Relaxed structures: Ga4Se3S

In strained Ga4Se3S, one Ga atom in 16 (site 4 of 4) was replaced by C, Fe or Zn. All runs used one cell of 32 atoms, in which the atoms and the lattice normal to the strained plane relaxed.

C substituting for Ga (site 4 of 4) in Ga4Se3S (P3m1), under +2% of biaxial strain in the (0001) plane, 1 in 16, spin-polarized, relaxed in PBE+D3(BJ) (GPAW):
{"group": "P3m1", "cell": {"a": 7.625, "c": 15.287}, "sites": [["C", "1a", 0, 0, 0.5835], ["Ga", "1a", 0, 0, 0.4468], ["Ga", "1c", "2/3", "1/3", 0.0738], ["Ga", "1c", "2/3", "1/3", 0.9136], ["Ga", "3d", 0.0082, 0.5041, 0.5824], ["Ga", "3d", 0.0083, 0.5041, 0.424], ["Ga", "3d", 0.1671, 0.3342, 0.0742], ["Ga", "3d", 0.1672, 0.3344, 0.9133], ["S", "1a", 0, 0, 0.8497], ["S", "3d", 0.5009, 0.0017, 0.8475], ["Se", "1a", 0, 0, 0.1496], ["Se", "1b", "1/3", "2/3", 0.3415], ["Se", "1b", "1/3", "2/3", 0.664], ["Se", "3d", 0.2909, 0.1455, 0.6425], ["Se", "3d", 0.3197, 0.1598, 0.358], ["Se", "3d", 0.5006, 0.0012, 0.1506]]}

Fe substituting for Ga (site 4 of 4) in Ga4Se3S (P3m1), under +2% of biaxial strain in the (0001) plane, 1 in 16, spin-polarized, relaxed in PBE+D3(BJ) (GPAW):
{"group": "P3m1", "cell": {"a": 7.625, "c": 15.323}, "sites": [["Fe", "1a", 0, 0, 0.5959], ["Ga", "1a", 0, 0, 0.4358], ["Ga", "1c", "2/3", "1/3", 0.0739], ["Ga", "1c", "2/3", "1/3", 0.9135], ["Ga", "3d", 0.0005, 0.5003, 0.4214], ["Ga", "3d", 0.0014, 0.5007, 0.5809], ["Ga", "3d", 0.1673, 0.3347, 0.0747], ["Ga", "3d", 0.1675, 0.3349, 0.9142], ["S", "1a", 0, 0, 0.8512], ["S", "3d", 0.5001, 0.0003, 0.8485], ["Se", "1a", 0, 0, 0.1494], ["Se", "1b", "1/3", "2/3", 0.3445], ["Se", "1b", "1/3", "2/3", 0.6569], ["Se", "3d", 0.3263, 0.1631, 0.3497], ["Se", "3d", 0.3319, 0.1659, 0.6528], ["Se", "3d", 0.5006, 0.0011, 0.1507]]}

Zn substituting for Ga (site 4 of 4) in Ga4Se3S (P3m1), under +2% of biaxial strain in the (0001) plane, 1 in 16, spin-polarized, relaxed in PBE+D3(BJ) (GPAW):
{"group": "P3m1", "cell": {"a": 7.625, "c": 15.259}, "sites": [["Ga", "1a", 0, 0, 0.4288], ["Ga", "1c", "2/3", "1/3", 0.0746], ["Ga", "1c", "2/3", "1/3", 0.9132], ["Ga", "3d", 0.1669, 0.3339, 0.0749], ["Ga", "3d", 0.1669, 0.3339, 0.9137], ["Ga", "3d", 0.5018, 0.0037, 0.4224], ["Ga", "3d", 0.503, 0.0061, 0.5837], ["S", "1a", 0, 0, 0.8493], ["S", "3d", 0.0002, 0.5001, 0.8485], ["Se", "1a", 0, 0, 0.1504], ["Se", "1b", "1/3", "2/3", 0.3486], ["Se", "1b", "1/3", "2/3", 0.6542], ["Se", "3d", 0.3314, 0.1657, 0.3462], ["Se", "3d", 0.3343, 0.1671, 0.6573], ["Se", "3d", 0.5002, 0.0004, 0.151], ["Zn", "1a", 0, 0, 0.5877]]}
